NaTaF6 (P42/mcm)

NaTaF6 was derived from AgTaF6 (P42/mcm) by replacing Ag by Na.

The DFT code relaxed the cell in PBEsol, with the DFT code's soft PAW datasets, plane waves to 420 eV, Gaussian smearing of 0.02 eV. A copy was also relaxed with the hybrid HSE06 and the hybrid r2SCAN0+SOC.

Computing times, on virtual CPUs of a shared AMD EPYC server
Method | k-points | One run
PBEsol | 6×6×3 | 28 s on 1 CPU
r2SCAN | 6×6×3 | 23 s on 1 CPU
HSE06 | 3×3×2 | 37 s on 1 CPU
r2SCAN0+SOC | 3×3×2 | 2.1 min on 4 CPUs
One run is the wall time to compute the 16-atom cell from scratch, at fixed geometry with those k-points, plus any analysis of its bands, orbitals and charges, which differs between methods. Semilocal runs correct the energies, forces and stresses of HSE06 and r2SCAN0+SOC for a coarse k-mesh, and a single run's time leaves them out.

r2SCAN0 is a global hybrid on r2SCAN. r2SCAN0 typically makes a semiconductor's gap 0.7 eV too wide. The HSE06 k-mesh is coarse, which can put its gap about 0.05 eV off.

Method | Band gap (eV) | Formation energy (eV/atom) | Volume per atom (Å³) | Mean static permittivity
PBEsol | 6.29 | −3.206 | 14.15 | 15.0
HSE06 | 8.49 | −3.343 | 14.40 | n/a
r2SCAN0+SOC | 9.64 | n/a | 13.51 | n/a

In PBEsol the gap is direct; the valence edge is mainly F p; the conduction edge is mainly Ta d and F p. r2SCAN in a DFT program disagrees on the mean static permittivity, giving 11.2.

A sample of this composition has been made, with a cell that fits Fm-3m (quoted by Mazej et al., 2007).

At 0 K, PBEsol finds almost no stiffness against one strain, though r2SCAN in a DFT program finds no imaginary vibration at the zone centre.

The crystal is tetragonal (P42/mcm). Its primitive cell in extended XYZ format, in Å:
16
Lattice="4.9342 0 0 0 4.9342 0 0 0 9.2959" pbc="T T T"
F 1.118 1.118 0
F 3.816 3.816 0
F 3.816 1.118 4.648
F 1.118 3.816 4.648
F 1.499 1.499 3.317
F 3.436 3.436 5.979
F 3.436 1.499 7.965
F 1.499 3.436 1.331
F 3.436 3.436 3.317
F 1.499 1.499 5.979
F 1.499 3.436 7.965
F 3.436 1.499 1.331
Na 0 0 2.324
Na 0 0 6.972
Ta 2.467 2.467 0
Ta 2.467 2.467 4.648